Tetragonal Sr2HfNbS6 from first principles

This crystal was derived from Sr2HfNbO6 (P4mm; itself made from SrHfO3 by substitution) by replacing O by S.

We optimised the atoms and lattice with plane-wave r2SCAN in VASP, keeping the symmetry. We then ran the hybrid HSE06 (VASP) on the result. For comparison we relaxed it with PBEsol (VASP) and the machine-learned potential MACE-MPA-0.

Computing times, on virtual CPUs of a shared Intel Xeon server
Method | k-points | One run
r2SCAN (VASP) | 7×7×4 | not given
r2SCAN (GPAW) | 7×7×4 | 3.5 min on 8 CPUs
PBEsol (VASP) | 7×7×4 | not given
MN15-L (VASP) | 7×7×4 | not given
r2SCAN+rVV10 (VASP) | 7×7×4 | not given
HSE06 (VASP) | 6×6×4 | not given
HSE12s (VASP) | 6×6×4 | not given
MACE-MPA-0 | n/a | under 1 s on 1 CPU
PBEsol+DMFT (w2dynamics) | 8×8×4 | not given
One run is the wall time to compute the 10-atom cell from scratch, at fixed geometry with those k-points, plus any analysis of its bands, orbitals and charges, which differs between methods. HSE06 (VASP) takes its exact exchange from every second k-point along each axis. DMFT's k-points and times are for primitive cells, which can have fewer atoms, and one run covers its bands and all the iterations of its loop.

A machine-learned potential finds that this structure, once disturbed, distorts and gains at least 107 meV per atom. The formation energy's elemental references include the S8 molecule. HSE06 tends to make a metal's bands too wide and its moments too large, so a GGA is often nearer to measurement. The density of states is a broadened average over interpolated bands, and can be 20% or more from the value at the Fermi level itself. A review of the runs doubts the density of states from HSE06 (VASP) and HSE12s (VASP), as the k-mesh, or the interpolation on it, may be too coarse.

The crystal is tetragonal (P4/mmm). Its primitive cell in extended XYZ format, in Å:
10
Lattice="4.8896 0 0 0 4.8896 0 0 0 9.7923" pbc="T T T"
S 2.445 0 4.841
S 0 2.445 4.841
S 0 0 2.419
S 2.445 0 9.737
S 0 2.445 9.737
S 0 0 7.264
Sr 2.445 2.445 2.391
Sr 2.445 2.445 7.292
Nb 0 0 4.841
Hf 0 0 9.737

At 0 K, MACE-MPA-0 finds it unstable, with imaginary vibration at the zone centre (down to 90i cm⁻¹).

Property | Method and value
Formation energy (eV/atom) | r2SCAN gives −1.750, PBEsol gives −1.542, MACE-MPA-0 gives −1.465
Volume per atom (Å³) | r2SCAN gives 23.41, PBEsol gives 22.81, MACE-MPA-0 gives 24.03
Density of states at E_F (states/eV per atom) | r2SCAN gives 0.22, HSE06 gives 0.13, PBEsol gives 0.22

It has no band gap in r2SCAN, and the states at the Fermi level are mainly Nb d. It has none in HSE06 or HSE12s either. Dynamical mean-field theory (PBEsol+DMFT in w2dynamics; U = 3.1 eV and J = 0.48 eV on Nb d; a static U of 3 eV on S p) describes the paramagnet at 600 K. Such results depend on U and J, and some true Mott insulators stay metals. The paramagnet is a Fermi liquid. It has a mass enhancement of 1.2 and no large unscreened d moment.